Relaxed structures: VSnSe4

In a sheet of VSnSe4, every V atom was replaced by Nb, Mo or Ta. Each began in the structure of VSnSe4, and the atoms and the in-plane lattice relaxed within its symmetry.

A sheet of MoSnSe4, held on the lattice of VSnSe4, relaxed in PBEsol (VASP):
6
Lattice="3.456 0 0 0 6.5837 0 0 0 16.0699" pbc="T T F"
Se 0 1.918 6.442
Se 1.728 5.506 6.501
Mo 0 0 8.035
Sn 1.728 3.292 8.035
Se 1.728 1.077 9.569
Se 0 4.666 9.628
